Crystal record: Pt2Ni5 (R-3m)

The starting structure is that of Ni (Fm-3m), with 2/7 of the Ni replaced by Pt in one ordered arrangement.

Structure relaxed by PBEsol in the program VASP.

Computing times, on virtual CPUs of a shared server
Method | k-points | One run
PBEsol (VASP) | 15×15×15 | 4.9 min on 16 CPUs
One run is the wall time to compute the 7-atom cell from scratch, at fixed geometry with those k-points, plus any analysis of its bands, orbitals and charges, which differs between methods.

The density of states is a broadened average over interpolated bands, and can be 20% or more from the value at the Fermi level itself. The spins were started parallel.

{"space_group": "R-3m (No. 166, hexagonal axes)", "abc_angstrom": [2.608, 2.608, 42.967], "angles": [90, 90, 120], "sites": [["Ni", "6c", 0, 0, 0.1447], ["Ni", "6c", 0, 0, 0.289], ["Ni", "3a", 0, 0, 0], ["Pt", "6c", 0, 0, 0.4279]]}

Property | PBEsol
Formation energy (eV/atom) | 0.027
Spin moment per atom (μB) | 0.53
Volume per atom (Å³) | 12.05
Density of states within 0.4 eV of E_F (states/eV per atom) | 1.48

It has no band gap in PBEsol, and the states at the Fermi level are mainly Ni d.

In PBEsol it is unstable against its elements.